GdRh6Si4 (P-6m2)

The starting structure is that of HoRh6Ge4 (P-6m2), with Ho replaced by Gd, and Ge replaced by Si.

VASP relaxed the atoms and the lattice in PBE+U, with PBE PAW potentials (Si, Rh_pv, Gd), a 520 eV cutoff, Gaussian smearing of 0.1 eV, U = 6 eV on Gd f and 5×5×7 k-points along the computed cell's own vectors. The spins are collinear and spin–orbit coupling is left out, so no moment has an orbital part. An atom's moment is the part within a sphere round it, so the atoms' moments needn't add up to the cell's. In a test, a search of spin orders like the one below ended with antiparallel spins for three in four known antiferromagnets, and with parallel ones for seven in eight ferromagnets.

Computing times, on virtual CPUs of a shared server
Method | k-points | Work | Runs | Total CPU time
PBE+U (VASP) | 5×5×7 | 1 cell of 11 atoms, relaxed | 6 | 17 h
A total includes any relaxation, mostly from another method's geometry, and further runs for band edges, spin states, other properties or references, whose cells and meshes can differ.

The PBE+U formation energy is against the pure elements, each relaxed by the same method, and has no fitted corrections. In a test on known compounds, such values lay typically 0.05 eV per atom from measured enthalpies, and over 0.18 in one case of ten. It doesn't show whether the crystal is stable against other compounds.

The crystal is hexagonal, P-6m2 (No. 187), with a = 7.034 Å, c = 3.784 Å. These and the sites are of the conventional cell, and the computed one has 11 atoms.

Element | Site | Position | Spin moment in PBE+U (μB)
Si | 3k | 0.0675, 0.5337, 1/2 | 0.00
Si | 1a | 0, 0, 0 | 0.00
Rh | 3j | 0.1996, 0.3992, 0 | −0.01
Rh | 3k | 0.2690, 0.1345, 1/2 | −0.02
Gd | 1e | 2/3, 1/3, 0 | 6.89

Net spin moment of the 11-atom cell: PBE+U gives 7.09 μB
Formation energy: PBE+U gives −0.983 eV/atom
Volume: PBE+U gives 14.74 Å³ per atom

In PBE+U the state given has parallel spins, and no gap or one of under 0.1 eV. Its spins started with sizes of 7 μB on Gd. The crystal was first relaxed from a start with parallel spins, and two other patterns of signs were then tried at that geometry. The first state is the one given. The nearest other had antiparallel spins that cancel, and lay within 1 meV per atom of Gd of it, above or below. So small a difference leaves the true order open. The relaxation kept the symmetry of the atoms and their starting spins. Any distortions of under 0.02 Å were then averaged out.